Relaxed structures: Mo3Fe3N

A uniaxial stress strained Mo3Fe3N along [110]. Positive strain is tensile. Indices refer to the conventional cell of the ordered crystal (Fd-3m). The atoms and the rest of the lattice relaxed, so that the only stress is the imposed one.

Mo3Fe3N (Fd-3m), spin-polarized, not the ground state, relaxed in PBE:
{"group": "Fd-3m", "origin": 2, "cell": {"a": 11.005}, "sites": [["Fe", "16c", 0, 0, 0], ["Fe", "32e", 0.0478, 0.0478, 0.2022], ["Mo", "48f", 0.0769, 0.375, 0.875], ["N", "16d", 0, 0, 0.5]]}

Mo3Fe3N (Fd-3m), -3% uniaxial strain along [110], spin-polarized, not the ground state, relaxed in PBE (doubtful):
{"group": "Imma", "cell": {"a": 7.548, "b": 7.853, "c": 11.178}, "sites": [["Fe", "4b", 0, 0, 0.5], ["Fe", "4c", 0.25, 0.25, 0.25], ["Fe", "8h", 0, 0.0907, 0.2972], ["Fe", "8i", 0.1567, 0.25, 0.4531], ["Mo", "4e", 0, 0.25, 0.0742], ["Mo", "4e", 0, 0.25, 0.6714], ["Mo", "16j", 0.2019, 0.0498, 0.8745], ["N", "4a", 0, 0, 0], ["N", "4d", 0.25, 0.25, 0.75]]}
